Relaxed structures: Y3NiGa3Si2

Films of Y3NiGa3Si2 with (10-10) faces were cut to different thicknesses. Each has the bulk's composition, and bare surfaces. Indices refer to the conventional cell of the ordered crystal (P-62m). The in-plane lattice was held at the bulk's, and all atoms relaxed.

Y3NiGa3Si2 (P-62m), relaxed in PBEsol:
{"group": "P-62m", "cell": {"a": 6.789, "c": 4.098}, "sites": [["Ga", "3f", 0, 0.2347, 0], ["Ni", "1b", 0, 0, 0.5], ["Si", "2c", "1/3", "2/3", 0], ["Y", "3g", 0, 0.5954, 0.5]]}

Y3NiGa3Si2 (P-62m), relaxed in r2SCAN+rVV10:
{"group": "P-62m", "cell": {"a": 6.833, "c": 4.123}, "sites": [["Ga", "3g", 0, 0.2334, 0.5], ["Ni", "1a", 0, 0, 0], ["Si", "2d", "1/3", "2/3", 0.5], ["Y", "3f", 0, 0.5967, 0]]}

The (10-10) surface of Y3NiGa3Si2 (P-62m), 5.9 Å film, relaxed in r2SCAN:
9
Lattice="6.8599 0 0 0 4.1327 0 0 0 17.7547" pbc="T T F"
Y 2.068 0 6.531
Si 0.092 2.066 6.861
Ga 4.218 2.066 7.528
Ni 3.369 0 8.877
Y 6.195 0 8.877
Ga 1.689 2.066 8.877
Ga 4.218 2.066 10.227
Si 0.092 2.066 10.894
Y 2.068 0 11.224

The (10-10) surface of Y3NiGa3Si2 (P-62m), 5.9 Å film, relaxed in PBEsol:
9
Lattice="6.7891 0 0 0 4.0982 0 0 0 17.7547" pbc="T T F"
Y 2.046 0 6.547
Si 0.077 2.049 6.868
Ga 4.187 2.049 7.528
Ni 3.327 0 8.877
Y 6.136 0 8.877
Ga 1.678 2.049 8.877
Ga 4.187 2.049 10.227
Si 0.077 2.049 10.886
Y 2.046 0 11.208

The (10-10) surface of Y3NiGa3Si2 (P-62m), 5.9 Å film, relaxed in r2SCAN+rVV10:
9
Lattice="6.8334 0 0 0 4.122 0 0 0 17.7547" pbc="T T F"
Y 2.063 0 6.529
Si 0.084 2.061 6.86
Ga 4.206 2.061 7.532
Ni 3.351 0 8.877
Y 6.174 0 8.877
Ga 1.685 2.061 8.877
Ga 4.206 2.061 10.223
Si 0.084 2.061 10.894
Y 2.063 0 11.225

The (10-10) surface of Y3NiGa3Si2 (P-62m), 11.8 Å film, relaxed in r2SCAN:
18
Lattice="6.8599 0 0 0 4.1327 0 0 0 23.6338" pbc="T T F"
Y 2.134 0 6.55
Si 0.143 2.066 6.86
Ga 4.218 2.066 7.456
Y 6.177 0 8.755
Ga 1.759 2.066 8.881
Ni 3.408 0 8.975
Ga 4.201 2.066 10.216
Si 6.842 2.066 10.813
Y 1.987 0 11.306
Y 5.417 0 12.328
Si 3.412 2.066 12.82
Ga 0.771 2.066 13.418
Ni 6.838 0 14.658
Ga 5.189 2.066 14.753
Y 2.747 0 14.879
Ga 0.788 2.066 16.177
Si 3.573 2.066 16.774
Y 5.564 0 17.084

The (10-10) surface of Y3NiGa3Si2 (P-62m), 11.8 Å film, relaxed in PBEsol:
18
Lattice="6.7891 0 0 0 4.0982 0 0 0 23.6338" pbc="T T F"
Y 2.1 0 6.59
Si 0.123 2.049 6.893
Ga 4.189 2.049 7.491
Y 6.126 0 8.799
Ga 1.743 2.049 8.9
Ni 3.368 0 8.985
Ga 4.165 2.049 10.246
Si 6.769 2.049 10.825
Y 1.968 0 11.304
Y 5.362 0 12.33
Si 3.374 2.049 12.809
Ga 0.771 2.049 13.388
Ni 6.763 0 14.649
Ga 5.137 2.049 14.734
Y 2.732 0 14.835
Ga 0.794 2.049 16.143
Si 3.518 2.049 16.741
Y 5.495 0 17.043

The (10-10) surface of Y3NiGa3Si2 (P-62m), 11.8 Å film, relaxed in r2SCAN+rVV10:
18
Lattice="6.8334 0 0 0 4.122 0 0 0 23.6338" pbc="T T F"
Y 2.13 0 6.554
Si 0.134 2.061 6.865
Ga 4.207 2.061 7.465
Y 6.158 0 8.765
Ga 1.754 2.061 8.885
Ni 3.393 0 8.982
Ga 4.184 2.061 10.222
Si 6.813 2.061 10.815
Y 1.978 0 11.308
Y 5.394 0 12.326
Si 3.396 2.061 12.818
Ga 0.767 2.061 13.411
Ni 6.81 0 14.652
Ga 5.171 2.061 14.749
Y 2.742 0 14.869
Ga 0.79 2.061 16.168
Si 3.55 2.061 16.769
Y 5.547 0 17.08

The (10-10) surface of Y3NiGa3Si2 (P-62m), 17.6 Å film, relaxed in r2SCAN:
27
Lattice="6.8599 0 0 0 4.1327 0 0 0 29.5129" pbc="T T F"
Y 2.155 0 6.545
Si 0.165 2.066 6.849
Ga 4.253 2.066 7.445
Y 6.197 0 8.747
Ga 1.779 2.066 8.866
Ni 3.432 0 8.951
Ga 4.228 2.066 10.193
Si 6.85 2.066 10.816
Y 2.016 0 11.251
Y 5.426 0 12.336
Si 3.407 2.066 12.798
Ga 0.743 2.066 13.368
Y 2.72 0 14.756
Ni 6.81 0 14.756
Ga 5.207 2.066 14.756
Ga 0.743 2.066 16.145
Si 3.407 2.066 16.715
Y 5.426 0 17.177
Y 2.016 0 18.262
Si 6.85 2.066 18.697
Ga 4.228 2.066 19.32
Ni 3.432 0 20.562
Ga 1.779 2.066 20.647
Y 6.197 0 20.766
Ga 4.253 2.066 22.068
Si 0.165 2.066 22.664
Y 2.155 0 22.968

The (10-10) surface of Y3NiGa3Si2 (P-62m), 17.6 Å film, relaxed in PBEsol:
27
Lattice="6.7891 0 0 0 4.0982 0 0 0 29.5129" pbc="T T F"
Y 2.12 0 6.615
Si 0.144 2.049 6.913
Ga 4.216 2.049 7.507
Y 6.144 0 8.819
Ga 1.76 2.049 8.917
Ni 3.39 0 8.995
Ga 4.187 2.049 10.257
Si 6.776 2.049 10.85
Y 1.991 0 11.291
Y 5.37 0 12.359
Si 3.374 2.049 12.812
Ga 0.751 2.049 13.376
Y 2.706 0 14.756
Ni 6.746 0 14.756
Ga 5.15 2.049 14.756
Ga 0.751 2.049 16.137
Si 3.374 2.049 16.701
Y 5.37 0 17.154
Y 1.991 0 18.222
Si 6.776 2.049 18.663
Ga 4.187 2.049 19.256
Ni 3.39 0 20.518
Ga 1.76 2.049 20.596
Y 6.144 0 20.694
Ga 4.216 2.049 22.005
Si 0.144 2.049 22.6
Y 2.12 0 22.898

The (10-10) surface of Y3NiGa3Si2 (P-62m), 17.6 Å film, relaxed in r2SCAN+rVV10:
27
Lattice="6.8334 0 0 0 4.122 0 0 0 29.5129" pbc="T T F"
Y 2.15 0 6.562
Si 0.157 2.061 6.867
Ga 4.241 2.061 7.469
Y 6.178 0 8.77
Ga 1.775 2.061 8.883
Ni 3.418 0 8.97
Ga 4.211 2.061 10.214
Si 6.822 2.061 10.83
Y 2.007 0 11.266
Y 5.403 0 12.344
Si 3.393 2.061 12.805
Ga 0.74 2.061 13.373
Y 2.71 0 14.756
Ni 6.783 0 14.756
Ga 5.184 2.061 14.756
Ga 0.74 2.061 16.14
Si 3.393 2.061 16.708
Y 5.403 0 17.168
Y 2.007 0 18.247
Si 6.822 2.061 18.683
Ga 4.211 2.061 19.299
Ni 3.418 0 20.543
Ga 1.775 2.061 20.63
Y 6.178 0 20.743
Ga 4.241 2.061 22.044
Si 0.157 2.061 22.646
Y 2.15 0 22.951
